Relaxed structures: Sn3GeSi2N8

The amount of C in Sn3GeSi2N8 was varied, by putting it in place of one N atom (site 2 of 8) in cells of 28 and 14 atoms. In each cell the atoms and the lattice relaxed.

Sn3GeSi2N8 (Pm), relaxed in PBEsol (Quantum ESPRESSO):
{"group": "Pm", "cell": {"a": 8.248, "b": 3.179, "c": 8.304, "beta": 118.72}, "sites": [["Ge", "1b", 0.1538, 0.5, 0.7588], ["N", "1a", 0.0147, 0, 0.6917], ["N", "1a", 0.3401, 0, 0.3547], ["N", "1a", 0.6694, 0, 0.0043], ["N", "1a", 0.6964, 0, 0.3508], ["N", "1b", 0.2989, 0.5, 0.0079], ["N", "1b", 0.3209, 0.5, 0.6738], ["N", "1b", 0.7136, 0.5, 0.6547], ["N", "1b", 0.9438, 0.5, 0.2823], ["Si", "1a", 0.7724, 0, 0.587], ["Si", "1a", 0.8279, 0, 0.2392], ["Sn", "1a", 0.4228, 0, 0.1617], ["Sn", "1b", 0.226, 0.5, 0.4009], ["Sn", "1b", 0.5993, 0.5, 0.8321]]}

C substituting for N (site 2 of 8) in Sn3GeSi2N8 (Pm), 6.25% C, spin-polarized, relaxed in PBEsol (Quantum ESPRESSO):
28
Lattice="0 -6.3247 0 8.3689 0 0.098 -4.1 3.1623 7.2407" pbc="T T T"
N 5.761 -3.157 0.16
N 5.761 -0.005 0.16
Ge 5.769 -4.744 1.174
Ge 5.734 -1.581 1.173
Sn 2.397 -4.744 1.658
Sn 2.42 -1.581 1.659
N -1.07 -4.744 2.09
N -1.243 -1.581 2.252
C 4.325 -4.744 2.393
N 4.319 -1.581 2.384
N 1.543 -3.148 2.468
N 1.543 -0.014 2.468
Sn -0.377 -3.164 3.084
Sn -0.377 0.002 3.084
Sn 4.514 -1.581 4.438
Sn 4.484 1.581 4.472
N -2.72 -3.165 4.891
N -2.72 0.003 4.891
N 0.077 -3.159 5.076
N 0.077 -0.004 5.076
N 2.55 -1.581 5.216
N 2.527 1.581 5.236
Si 1.738 -3.165 5.645
Si 1.738 0.003 5.645
Si -1.384 -3.156 6.019
Si -1.384 -0.006 6.019
N -1.5 -1.581 6.853
N -1.471 1.581 6.865

C substituting for N (site 2 of 8) in Sn3GeSi2N8 (Pm), 12.5% C, spin-polarized, relaxed in PBEsol (Quantum ESPRESSO):
14
Lattice="0 3.1488 0 -4.2563 0 7.2944 8.4619 0 -0.0295" pbc="T T T"
N 5.883 0 0.129
Ge 5.732 1.574 1.15
Sn 2.343 1.574 1.509
N 1.158 0 1.762
C 4.229 1.574 2.378
N 6.974 1.574 2.515
Sn -0.383 0 3.043
Sn 4.557 1.574 4.471
N 0.115 0 5.013
N -2.834 0 5.153
N 2.541 1.574 5.216
Si 1.745 0 5.665
Si -1.32 0 6.011
N -1.303 1.574 6.841
